Relaxed structures: MgHf2Ni9

In MgHf2Ni9, one Hf atom in 8 was replaced by Ti, Zr or W. All runs used one cell of 48 atoms, in which the atoms and the lattice relaxed.

MgHf2Ni9 (P4/mmm), spin-polarized, relaxed in PBEsol:
{"group": "P4/mmm", "cell": {"a": 3.662, "c": 10.889}, "sites": [["Hf", "2g", 0, 0, 0.3282], ["Mg", "1a", 0, 0, 0], ["Ni", "1c", 0.5, 0.5, 0], ["Ni", "2e", 0, 0.5, 0.5], ["Ni", "2h", 0.5, 0.5, 0.3327], ["Ni", "4i", 0, 0.5, 0.1622]]}

Ti substituting for Hf in MgHf2Ni9 (P4/mmm), 1 in 8, spin-polarized, relaxed in PBEsol:
{"group": "I4mm", "cell": {"a": 7.302, "c": 21.73}, "sites": [["Hf", "2a", 0, 0, 0.3362], ["Hf", "2a", 0, 0, 0.6642], ["Hf", "2a", 0, 0, 0.8358], ["Hf", "4b", 0, 0.5, 0.1641], ["Hf", "4b", 0, 0.5, 0.3349], ["Mg", "2a", 0, 0, 0.5], ["Mg", "2a", 0, 0, 0.9995], ["Mg", "4b", 0, 0.5, 0.0012], ["Ni", "8c", 0.2457, 0.2457, 0.1662], ["Ni", "8c", 0.2494, 0.2494, 0.0005], ["Ni", "8c", 0.2497, 0.2497, 0.3332], ["Ni", "8d", 0, 0.2443, 0.0829], ["Ni", "8d", 0, 0.2454, 0.2485], ["Ni", "8d", 0, 0.2499, 0.5815], ["Ni", "8d", 0, 0.2502, 0.7495], ["Ni", "8d", 0, 0.2511, 0.9187], ["Ni", "8d", 0, 0.2511, 0.419], ["Ti", "2a", 0, 0, 0.1636]]}

Ti substituting for Hf in MgHf2Ni9 (P4/mmm), 1 in 8, spin-polarized, relaxed in r2SCAN:
{"group": "I4mm", "cell": {"a": 7.323, "c": 21.834}, "sites": [["Hf", "2a", 0, 0, 0.3361], ["Hf", "2a", 0, 0, 0.6643], ["Hf", "2a", 0, 0, 0.8357], ["Hf", "4b", 0, 0.5, 0.1643], ["Hf", "4b", 0, 0.5, 0.3348], ["Mg", "2a", 0, 0, 0.5], ["Mg", "2a", 0, 0, 0.9994], ["Mg", "4b", 0, 0.5, 0.0012], ["Ni", "8c", 0.2456, 0.2456, 0.166], ["Ni", "8c", 0.2494, 0.2494, 0.0004], ["Ni", "8c", 0.2497, 0.2497, 0.3334], ["Ni", "8d", 0, 0.2444, 0.0825], ["Ni", "8d", 0, 0.2455, 0.2485], ["Ni", "8d", 0, 0.2499, 0.5812], ["Ni", "8d", 0, 0.2502, 0.7495], ["Ni", "8d", 0, 0.2511, 0.4194], ["Ni", "8d", 0, 0.2511, 0.9191], ["Ti", "2a", 0, 0, 0.1638]]}

Zr substituting for Hf in MgHf2Ni9 (P4/mmm), 1 in 8, spin-polarized, relaxed in PBEsol:
{"group": "I4mm", "cell": {"a": 7.327, "c": 21.782}, "sites": [["Hf", "2a", 0, 0, 0.3358], ["Hf", "2a", 0, 0, 0.6641], ["Hf", "2a", 0, 0, 0.8359], ["Hf", "4b", 0, 0.5, 0.1642], ["Hf", "4b", 0, 0.5, 0.336], ["Mg", "2a", 0, 0, 0.0001], ["Mg", "2a", 0, 0, 0.5], ["Mg", "4b", 0, 0.5, 0.4998], ["Ni", "8c", 0.2495, 0.2495, 0.6664], ["Ni", "8c", 0.2498, 0.2498, 0.5], ["Ni", "8c", 0.25, 0.25, 0.8337], ["Ni", "8d", 0, 0.2498, 0.4188], ["Ni", "8d", 0, 0.2498, 0.9189], ["Ni", "8d", 0, 0.25, 0.7501], ["Ni", "8d", 0, 0.25, 0.5811], ["Ni", "8d", 0, 0.2506, 0.2502], ["Ni", "8d", 0, 0.2509, 0.0809], ["Zr", "2a", 0, 0, 0.1638]]}

Zr substituting for Hf in MgHf2Ni9 (P4/mmm), 1 in 8, spin-polarized, relaxed in r2SCAN:
{"group": "I4mm", "cell": {"a": 7.349, "c": 21.889}, "sites": [["Hf", "2a", 0, 0, 0.3357], ["Hf", "2a", 0, 0, 0.6642], ["Hf", "2a", 0, 0, 0.8358], ["Hf", "4b", 0, 0.5, 0.1643], ["Hf", "4b", 0, 0.5, 0.3359], ["Mg", "2a", 0, 0, 0.0001], ["Mg", "2a", 0, 0, 0.5], ["Mg", "4b", 0, 0.5, 0.4997], ["Ni", "8c", 0.2493, 0.2493, 0.6662], ["Ni", "8c", 0.2498, 0.2498, 0.4999], ["Ni", "8c", 0.2499, 0.2499, 0.834], ["Ni", "8d", 0, 0.2497, 0.4192], ["Ni", "8d", 0, 0.2498, 0.9193], ["Ni", "8d", 0, 0.2499, 0.7501], ["Ni", "8d", 0, 0.25, 0.5807], ["Ni", "8d", 0, 0.2507, 0.2502], ["Ni", "8d", 0, 0.2511, 0.0805], ["Zr", "2a", 0, 0, 0.164]]}

W substituting for Hf in MgHf2Ni9 (P4/mmm), 1 in 8, spin-polarized, relaxed in PBEsol:
{"group": "I4mm", "cell": {"a": 7.303, "c": 21.745}, "sites": [["Hf", "2a", 0, 0, 0.337], ["Hf", "2a", 0, 0, 0.6641], ["Hf", "2a", 0, 0, 0.8359], ["Hf", "4b", 0, 0.5, 0.1641], ["Hf", "4b", 0, 0.5, 0.3356], ["Mg", "2a", 0, 0, 0.5001], ["Mg", "2a", 0, 0, 0.9992], ["Mg", "4b", 0, 0.5, 0.001], ["Ni", "8c", 0.2446, 0.2446, 0.1662], ["Ni", "8c", 0.2495, 0.2495, 0.3328], ["Ni", "8c", 0.2496, 0.2496, 0.0006], ["Ni", "8d", 0, 0.2434, 0.0834], ["Ni", "8d", 0, 0.2441, 0.2481], ["Ni", "8d", 0, 0.2503, 0.5819], ["Ni", "8d", 0, 0.2507, 0.7493], ["Ni", "8d", 0, 0.2508, 0.9185], ["Ni", "8d", 0, 0.2511, 0.419], ["W", "2a", 0, 0, 0.1634]]}

W substituting for Hf in MgHf2Ni9 (P4/mmm), 1 in 8, spin-polarized, relaxed in r2SCAN (doubtful):
{"group": "I4mm", "cell": {"a": 7.324, "c": 21.83}, "sites": [["Hf", "2a", 0, 0, 0.337], ["Hf", "2a", 0, 0, 0.664], ["Hf", "2a", 0, 0, 0.836], ["Hf", "4b", 0, 0.5, 0.1641], ["Hf", "4b", 0, 0.5, 0.3356], ["Mg", "2a", 0, 0, 0.5001], ["Mg", "2a", 0, 0, 0.9993], ["Mg", "4b", 0, 0.5, 0.0009], ["Ni", "8c", 0.2444, 0.2444, 0.166], ["Ni", "8c", 0.2494, 0.2494, 0.3331], ["Ni", "8c", 0.2497, 0.2497, 0.0006], ["Ni", "8d", 0, 0.2435, 0.083], ["Ni", "8d", 0, 0.2439, 0.248], ["Ni", "8d", 0, 0.2503, 0.5814], ["Ni", "8d", 0, 0.2507, 0.919], ["Ni", "8d", 0, 0.2507, 0.7493], ["Ni", "8d", 0, 0.251, 0.4195], ["W", "2a", 0, 0, 0.1632]]}
